Relaxed structures: W2SeTe3

In W2SeTe3, one Te atom in 12 (site 2 of 3) was replaced by Sb or I. All runs used one cell of 24 atoms, in which the atoms and the lattice relaxed.

W2SeTe3 (P3m1), relaxed in LDA (SIESTA):
{"group": "P3m1", "cell": {"a": 3.438, "c": 13.401}, "sites": [["Se", "1a", 0, 0, 0.1196], ["Te", "1a", 0, 0, 0.3785], ["Te", "1c", "2/3", "1/3", 0.6163], ["Te", "1c", "2/3", "1/3", 0.8918], ["W", "1a", 0, 0, 0.7539], ["W", "1c", "2/3", "1/3", 0.2398]]}

Sb substituting for Te (site 2 of 3) in W2SeTe3 (P3m1), 1 in 12, relaxed in rev-vdW-DF2 (VASP):
{"group": "P3m1", "cell": {"a": 6.969, "c": 13.688}, "sites": [["Sb", "1a", 0, 0, 0.3783], ["Se", "1a", 0, 0, 0.1206], ["Se", "3d", 0.0009, 0.5005, 0.1217], ["Te", "1b", "1/3", "2/3", 0.6217], ["Te", "1b", "1/3", "2/3", 0.8907], ["Te", "3d", 0.3331, 0.1666, 0.8908], ["Te", "3d", 0.3336, 0.1668, 0.6214], ["Te", "3d", 0.5005, 0.0009, 0.3721], ["W", "1a", 0, 0, 0.7562], ["W", "1b", "1/3", "2/3", 0.2368], ["W", "3d", 0.3304, 0.1652, 0.2361], ["W", "3d", 0.5001, 0.0003, 0.7566]]}

Sb substituting for Te (site 2 of 3) in W2SeTe3 (P3m1), 1 in 12, relaxed in LDA (SIESTA):
{"group": "P3m1", "cell": {"a": 6.896, "c": 13.219}, "sites": [["Sb", "1a", 0, 0, 0.3832], ["Se", "1a", 0, 0, 0.1182], ["Se", "3d", 0.0008, 0.5004, 0.1188], ["Te", "1b", "1/3", "2/3", 0.6157], ["Te", "1b", "1/3", "2/3", 0.8937], ["Te", "3d", 0.3331, 0.1665, 0.6153], ["Te", "3d", 0.3332, 0.1666, 0.8938], ["Te", "3d", 0.5004, 0.0009, 0.3782], ["W", "1a", 0, 0, 0.7547], ["W", "1b", "1/3", "2/3", 0.2382], ["W", "3d", 0.3313, 0.1656, 0.2377], ["W", "3d", 0.5002, 0.0005, 0.7549]]}

I substituting for Te (site 2 of 3) in W2SeTe3 (P3m1), 1 in 12, relaxed in rev-vdW-DF2 (VASP):
{"group": "P3m1", "cell": {"a": 6.953, "c": 13.835}, "sites": [["I", "1a", 0, 0, 0.3767], ["Se", "1a", 0, 0, 0.1258], ["Se", "3d", 0.5006, 0.0012, 0.1222], ["Te", "1b", "1/3", "2/3", 0.6204], ["Te", "1b", "1/3", "2/3", 0.8875], ["Te", "3d", 0.0013, 0.5006, 0.3753], ["Te", "3d", 0.3333, 0.1666, 0.6205], ["Te", "3d", 0.3334, 0.1667, 0.8875], ["W", "1a", 0, 0, 0.7539], ["W", "1b", "1/3", "2/3", 0.2398], ["W", "3d", 0.0002, 0.5001, 0.7538], ["W", "3d", 0.3412, 0.1706, 0.2393]]}

I substituting for Te (site 2 of 3) in W2SeTe3 (P3m1), 1 in 12, relaxed in LDA (SIESTA):
{"group": "P3m1", "cell": {"a": 6.867, "c": 13.406}, "sites": [["I", "1a", 0, 0, 0.3818], ["Se", "1a", 0, 0, 0.1205], ["Se", "3d", 0.5007, 0.0015, 0.1185], ["Te", "1b", "1/3", "2/3", 0.6158], ["Te", "1b", "1/3", "2/3", 0.8918], ["Te", "3d", 0.0009, 0.5005, 0.3796], ["Te", "3d", 0.3334, 0.1667, 0.8918], ["Te", "3d", 0.3334, 0.1667, 0.616], ["W", "1a", 0, 0, 0.7537], ["W", "1b", "1/3", "2/3", 0.2395], ["W", "3d", 0.0002, 0.5001, 0.7536], ["W", "3d", 0.3369, 0.1684, 0.2394]]}
